Computed properties of Sc2Zn2Al (P4/mbm)

The starting structure is a calculated one from the Alexandria database (agm002956502).

How was it computed?
VASP relaxed the cell in r2SCAN, with PBE PAW potentials (Al, Sc_sv, Zn), a 450 eV cutoff, Gaussian smearing of 0.1 eV. That geometry also served for SG4 (VASP). A copy was also relaxed with PBEsol (Quantum ESPRESSO) and the machine-learned potential PET-OMAD-S.

Computing times, on virtual CPUs of a shared Intel Xeon server
Method | k-points | One run
r2SCAN (VASP) | 5×5×8 | not given
r2SCAN (GPAW) | 5×5×8 | 4.3 min on 8 CPUs
PBEsol (Quantum ESPRESSO) | 5×5×8 | not given
SG4 (VASP) | 5×5×8 | not given
PET-OMAD-S | n/a | under 1 s on 1 CPU
One run is the wall time to compute the 10-atom cell from scratch, at fixed geometry with those k-points, plus any analysis of its bands, orbitals and charges, which differs between methods.

SG4 is a GGA for solids, built on the semiclassical atom's expansion to fourth order. The density of states is a broadened average over interpolated bands, and can be 20% or more from the value at the Fermi level itself.

What does the calculation predict?
Property | Method and value
Formation energy (eV/atom) | r2SCAN gives −0.433, PBEsol gives −0.398, PET-OMAD-S gives −0.399
Volume per atom (Å³) | r2SCAN gives 18.43, PBEsol gives 17.91, PET-OMAD-S gives 18.03
Bulk modulus (GPa) | PET-OMAD-S gives 80
Density of states at E_F (states/eV per atom) | r2SCAN gives 0.57, PBEsol gives 0.63, SG4 gives 0.65
Highest phonon at Γ (cm⁻¹) | PBEsol gives 272, PET-OMAD-S gives 267

It has no band gap in r2SCAN, and the states at the Fermi level are mainly Sc d. With 6×6×10 k-points in place of 5×5×8, r2SCAN gives a density of states at E_F of 0.63 states/eV per atom.

What is known of its stability?
At 0 K, PBEsol finds no imaginary vibration at the zone centre.

Where are the atoms?
The crystal is tetragonal (P4/mbm). Its primitive cell in POSCAR format:
Sc2Zn2Al
1.0
6.7316 0 0
0 6.7316 0
0 0 4.0675
Al Sc Zn
2 4 4
Direct
0 0 0.5
0.5 0.5 0.5
0.1701 0.6701 0
0.8299 0.3299 0
0.3299 0.1701 0
0.6701 0.8299 0
0.3704 0.8704 0.5
0.6296 0.1296 0.5
0.1296 0.3704 0.5
0.8704 0.6296 0.5